Orthorhombic V3Cr4W5 from first principles

This crystal was modelled from VW3 (Fm-3m) by replacing 44.4% of the W by Cr in an ordered pattern.

Method
r2SCAN: meta-GGA DFT, gave the structure
HSE06: hybrid DFT, relaxed for itself
PBEsol: plane-wave DFT, relaxed for itself
SevenNet-0: machine-learned potential, relaxed for itself

Computing times, on virtual CPUs of a shared AMD EPYC server
Method | k-points | One run
r2SCAN | 7×7×7 | 2.9 min on 1 CPU
PBEsol | 7×7×7 | 2.1 min on 1 CPU
r2SCAN+rVV10 | 7×7×7 | 97 s on 1 CPU
HSE06 | 7×7×7 | 85 s on 12 CPUs
SevenNet-0 | n/a | under 1 s on 1 CPU
One run is the wall time to compute the 12-atom cell from scratch, at fixed geometry with those k-points, plus any analysis of its bands, orbitals and charges, which differs between methods.

The properties listed below are for a state with no moment on Cr. HSE06 tends to make a metal's bands too wide and its moments too large, so a GGA is often nearer to measurement. The density of states is a broadened average over interpolated bands, and can be 20% or more from the value at the Fermi level itself.

Properties
Property | r2SCAN | HSE06 | PBEsol | SevenNet-0
Formation energy (eV/atom) | 0.051 | 0.301 | −0.032 | −0.170
Volume per atom (Å³) | 13.78 | 13.63 | 13.56 | 14.02
Bulk modulus (GPa) | n/a | n/a | 274 | 291
Density of states within 0.4 eV of E_F (states/eV per atom) | 0.55 | 0.44 | 0.57 | n/a
Shear modulus (GPa) | n/a | n/a | 118 | 42
Debye temperature from elasticity (K) | n/a | n/a | 421 | 257

It has no band gap in r2SCAN, and the states at the Fermi level are mainly Cr d and V d. It has none in HSE06 either.

Stability
At 0 K, r2SCAN finds no imaginary vibration at the zone centre. In r2SCAN it is unstable against its elements.

Structure
The crystal is orthorhombic, Imm2 (No. 44), with a = 4.276 Å, b = 12.797 Å, c = 6.044 Å. Its sites are V 2a (0, 0, 0.995), 4d (0, 0.3358, 0.002); W 4d (0, 0.3364, 0.496), 2a (0, 0, 0.508), 4d (0, 0.1664, 0.250); Cr 4d (0, 0.1655, 0.750), 2b (1/2, 0, 0.251), 2b (0, 1/2, 0.250).